Monoclinic GdBiSO2 from first principles

This crystal was derived from GdBiO3 (Cm) by replacing 33.3% of the O by S in an ordered pattern.

Structure relaxed by PBEsol in the program VASP. Also run on that structure: r2SCAN (VASP). Relaxed separately: the machine-learned potential MACE-MPA-0.

Computing times, on virtual CPUs of a shared Intel Xeon server
Method | k-points | One run
PBEsol (VASP) | 4×4×5 | 9.9 min on 16 CPUs
r2SCAN (VASP) | 4×4×5 | 31 min on 8 CPUs
rMS-RPBEl (VASP) | 4×4×5 | 27 min on 8 CPUs
LC-ωPBE (VASP) | 2×2×3 | 25 min on 16 CPUs
HSE06 (VASP) | 2×2×3 | 23 min on 16 CPUs
MACE-MPA-0 | n/a | under 1 s on 1 CPU
One run is the wall time to compute the 10-atom cell from scratch, at fixed geometry with those k-points, plus any analysis of its bands, orbitals and charges, which differs between methods.

The cell's proportions changed by 36% as it relaxed. Spin-orbit coupling is left out of the properties listed below, though the crystal holds Bi. The formation energy's elemental references include the S8 molecule. PBEsol: Without U the 4f levels lie too near the Fermi level. r2SCAN: Without U the 4f levels lie too near the Fermi level. The spins were started parallel, and another order may lie lower.

The crystal is monoclinic (Cm). Its primitive cell in POSCAR format:
GdBiSO2
1.0
4.2873 -5.4533 0.1652
4.2873 5.4533 0.1652
0.1505 0 4.2479
S O Gd Bi
2 4 2 2
Direct
0.0199 0.0199 0.9894
0.443 0.443 0.9002
0.8817 0.2595 0.4818
0.2595 0.8817 0.4818
0.9193 0.5857 0.9543
0.5857 0.9193 0.9543
0.7656 0.2597 0.9923
0.2597 0.7656 0.9923
0.1932 0.1932 0.4748
0.7504 0.7504 0.6793

Property | Method and value
Band gap (eV) | PBEsol gives 1.58, r2SCAN gives 1.96
Formation energy (eV/atom) | PBEsol gives −1.867, MACE-MPA-0 gives −1.932
Spin moment per atom (μB) | PBEsol gives 1.40, r2SCAN gives 1.40
Volume per atom (Å³) | PBEsol gives 19.84, MACE-MPA-0 gives 20.88

In PBEsol the valence edge is mainly O p and S p.

At 0 K, MACE-MPA-0 finds no imaginary vibration in a supercell of 20 atoms.